Trigonal Be2SeSO2 from first principles

Be2SeSO2 was built from MgSO (R3m; itself made from MgO2 by substitution) by making a 1 + 1 superlattice of S and Se (0001) planes (on the ordered crystal's own axes), then replacing Mg by Be.

The geometry is from PBEsol (VASP, 520 eV cutoff) under symmetry constraints.

Computing times, on virtual CPUs of a shared server
Method | k-points | One run
PBEsol (VASP) | 13×13×13 | 2.7 min on 1 CPU
r2SCAN (VASP) | 13×13×13 | 9.1 min on 2 CPUs
One run is the wall time to compute the 6-atom cell from scratch, at fixed geometry with those k-points, plus any analysis of its bands, orbitals and charges, which differs between methods.

A machine-learned potential finds that this structure, once disturbed, distorts and gains at least 322 meV per atom. The density of states is a broadened average over interpolated bands, and can be 20% or more from the value at the Fermi level itself. The formation energy's elemental references include the S8 molecule.

Trigonal, R3m (No. 160, hexagonal axes), with a = 3.278 Å, c = 22.848 Å
O 3a (0, 0, 0.2083), 3a (0, 0, 0.7139)
Be 3a (0, 0, 0.4967), 3a (0, 0, 0.0046)
Se 3a (0, 0, 0.2884)
S 3a (0, 0, 0.7880)

Method | Formation energy (eV/atom) | Volume per atom (Å³) | Density of states at E_F (states/eV per atom)
PBEsol | −0.678 | 11.81 | 0.16

It has no band gap in PBEsol, and the states at the Fermi level are mainly Se p and O p. The machine-learned potential SevenNet-l3i5 has no result, as its cell changes shape by over a third as it relaxes.